Relaxed structures: AgInSn2

Films of AgInSn2 with (110) faces were cut to different thicknesses. Each has the bulk's composition, and bare surfaces. Indices refer to the conventional cell of the ordered crystal (P4/mmm). The in-plane lattice was held at the bulk's, and all atoms relaxed.

AgInSn2 (P4/mmm), relaxed in PBEsol:
{"group": "P4/mmm", "cell": {"a": 3.287, "c": 8.727}, "sites": [["Ag", "1a", 0, 0, 0], ["In", "1b", 0, 0, 0.5], ["Sn", "2h", 0.5, 0.5, 0.2205]]}

AgInSn2 (P4/mmm), relaxed in r2SCAN+SOC:
{"group": "P4/mmm", "cell": {"a": 3.308, "c": 8.888}, "sites": [["Ag", "1a", 0, 0, 0], ["In", "1b", 0, 0, 0.5], ["Sn", "2h", 0.5, 0.5, 0.2213]]}

The (110) surface of AgInSn2 (P4/mmm), 4.7 Å film, relaxed in r2SCAN:
8
Lattice="8.927 0 0 0 4.671 0 0 0 15.3339" pbc="T T F"
Sn 1.943 0 6.487
Sn 6.984 0 6.487
In 4.464 2.335 6.482
Ag 0 2.335 6.66
Ag 0 0 8.674
Sn 1.943 2.335 8.847
Sn 6.984 2.335 8.847
In 4.464 0 8.852

The (110) surface of AgInSn2 (P4/mmm), 4.7 Å film, relaxed in PBEsol:
8
Lattice="8.7268 0 0 0 4.6482 0 0 0 15.3339" pbc="T T F"
Sn 1.868 0 6.466
Sn 6.859 0 6.466
In 4.363 2.324 6.517
Ag 0 2.324 6.638
Ag 0 0 8.696
In 4.363 0 8.817
Sn 1.868 2.324 8.868
Sn 6.859 2.324 8.868

The (110) surface of AgInSn2 (P4/mmm), 4.7 Å film, relaxed in r2SCAN+SOC:
8
Lattice="8.8864 0 0 0 4.6798 0 0 0 15.3339" pbc="T T F"
Sn 1.941 0 6.493
Sn 6.945 0 6.493
In 4.443 2.34 6.478
Ag 0 2.34 6.656
Ag 0 0 8.678
Sn 1.941 2.34 8.841
Sn 6.945 2.34 8.841
In 4.443 0 8.856

The (110) surface of AgInSn2 (P4/mmm), 7.0 Å film, relaxed in r2SCAN:
12
Lattice="8.927 0 0 0 4.671 0 0 0 17.6679" pbc="T T F"
Sn 1.602 0 6.345
Sn 7.325 0 6.345
In 4.464 2.335 6.383
Ag 0 2.335 7.027
Ag 0 0 8.834
In 4.464 0 8.834
Sn 2.215 2.335 8.834
Sn 6.712 2.335 8.834
Ag 0 2.335 10.641
Sn 1.602 0 11.323
Sn 7.325 0 11.323
In 4.464 2.335 11.285

The (110) surface of AgInSn2 (P4/mmm), 7.0 Å film, relaxed in PBEsol:
12
Lattice="8.7268 0 0 0 4.6482 0 0 0 17.6679" pbc="T T F"
Sn 1.632 0 6.38
Sn 7.095 0 6.38
In 4.363 2.324 6.399
Ag 0 2.324 6.979
Ag 0 0 8.834
In 4.363 0 8.834
Sn 2.147 2.324 8.834
Sn 6.579 2.324 8.834
Ag 0 2.324 10.689
Sn 1.632 0 11.287
Sn 7.095 0 11.287
In 4.363 2.324 11.269

The (110) surface of AgInSn2 (P4/mmm), 7.0 Å film, relaxed in r2SCAN+SOC:
12
Lattice="8.8864 0 0 0 4.6798 0 0 0 17.6679" pbc="T T F"
Sn 1.6 0 6.346
Sn 7.287 0 6.346
In 4.443 2.34 6.375
Ag 0 2.34 7.024
Ag 0 0 8.834
In 4.443 0 8.834
Sn 2.208 2.34 8.834
Sn 6.678 2.34 8.834
Ag 0 2.34 10.644
Sn 1.6 0 11.322
Sn 7.287 0 11.322
In 4.443 2.34 11.293

The (110) surface of AgInSn2 (P4/mmm), 9.3 Å film, relaxed in r2SCAN:
16
Lattice="8.927 0 0 0 4.671 0 0 0 20.0018" pbc="T T F"
In 4.464 2.335 6.242
Sn 1.602 0 6.447
Sn 7.325 0 6.447
Ag 0 2.335 7.184
In 4.464 0 8.448
Sn 2.289 2.335 8.878
Sn 6.638 2.335 8.878
Ag 0 0 9.073
Ag 0 2.335 10.929
Sn 2.289 0 11.124
Sn 6.638 0 11.124
In 4.464 2.335 11.553
Ag 0 0 12.818
Sn 1.602 2.335 13.555
Sn 7.325 2.335 13.555
In 4.464 0 13.76

The (110) surface of AgInSn2 (P4/mmm), 9.3 Å film, relaxed in PBEsol:
16
Lattice="8.7268 0 0 0 4.6482 0 0 0 20.0018" pbc="T T F"
In 4.363 2.324 6.319
Sn 1.627 0 6.456
Sn 7.1 0 6.456
Ag 0 2.324 7.048
In 4.363 0 8.548
Sn 2.169 2.324 8.885
Sn 6.558 2.324 8.885
Ag 0 0 9.032
Ag 0 2.324 10.97
Sn 2.169 0 11.117
Sn 6.558 0 11.117
In 4.363 2.324 11.454
Ag 0 0 12.953
Sn 1.627 2.324 13.546
Sn 7.1 2.324 13.546
In 4.363 0 13.683

The (110) surface of AgInSn2 (P4/mmm), 9.3 Å film, relaxed in r2SCAN+SOC:
16
Lattice="8.8864 0 0 0 4.6798 0 0 0 20.0018" pbc="T T F"
In 4.443 2.34 6.24
Sn 1.592 0 6.445
Sn 7.295 0 6.445
Ag 0 2.34 7.186
In 4.443 0 8.444
Sn 2.283 2.34 8.882
Sn 6.603 2.34 8.882
Ag 0 0 9.078
Ag 0 2.34 10.924
Sn 2.283 0 11.12
Sn 6.603 0 11.12
In 4.443 2.34 11.557
Ag 0 0 12.816
Sn 1.592 2.34 13.557
Sn 7.295 2.34 13.557
In 4.443 0 13.762

The (110) surface of AgInSn2 (P4/mmm), 11.7 Å film, relaxed in r2SCAN:
20
Lattice="8.927 0 0 0 4.671 0 0 0 22.3358" pbc="T T F"
In 4.464 2.335 6.366
Sn 1.603 0 6.462
Sn 7.324 0 6.462
Ag 0 2.335 6.888
In 4.464 0 8.631
Sn 2.108 2.335 8.859
Sn 6.819 2.335 8.859
Ag 0 0 9.051
Sn 2.103 0 11.168
Sn 6.824 0 11.168
Ag 0 2.335 11.168
In 4.464 2.335 11.168
Ag 0 0 13.285
Sn 2.108 2.335 13.477
Sn 6.819 2.335 13.477
In 4.464 0 13.705
Ag 0 2.335 15.448
Sn 1.603 0 15.874
Sn 7.324 0 15.874
In 4.464 2.335 15.97

The (110) surface of AgInSn2 (P4/mmm), 11.7 Å film, relaxed in PBEsol:
20
Lattice="8.7268 0 0 0 4.6482 0 0 0 22.3358" pbc="T T F"
In 4.363 2.324 6.412
Sn 1.652 0 6.505
Sn 7.075 0 6.505
Ag 0 2.324 6.83
In 4.363 0 8.671
Sn 2.023 2.324 8.881
Sn 6.704 2.324 8.881
Ag 0 0 9.02
Sn 2.043 0 11.168
Sn 6.684 0 11.168
Ag 0 2.324 11.168
In 4.363 2.324 11.168
Ag 0 0 13.316
Sn 2.023 2.324 13.454
Sn 6.704 2.324 13.454
In 4.363 0 13.665
Ag 0 2.324 15.506
Sn 1.652 0 15.83
Sn 7.075 0 15.83
In 4.363 2.324 15.924

The (110) surface of AgInSn2 (P4/mmm), 11.7 Å film, relaxed in r2SCAN+SOC:
20
Lattice="8.8864 0 0 0 4.6798 0 0 0 22.3358" pbc="T T F"
In 4.443 2.34 6.355
Sn 1.601 0 6.461
Sn 7.286 0 6.461
Ag 0 2.34 6.88
In 4.443 0 8.622
Sn 2.098 2.34 8.862
Sn 6.788 2.34 8.862
Ag 0 0 9.048
Sn 2.096 0 11.168
Sn 6.79 0 11.168
Ag 0 2.34 11.168
In 4.443 2.34 11.168
Ag 0 0 13.287
Sn 2.098 2.34 13.474
Sn 6.788 2.34 13.474
In 4.443 0 13.714
Ag 0 2.34 15.456
Sn 1.601 0 15.875
Sn 7.286 0 15.875
In 4.443 2.34 15.98
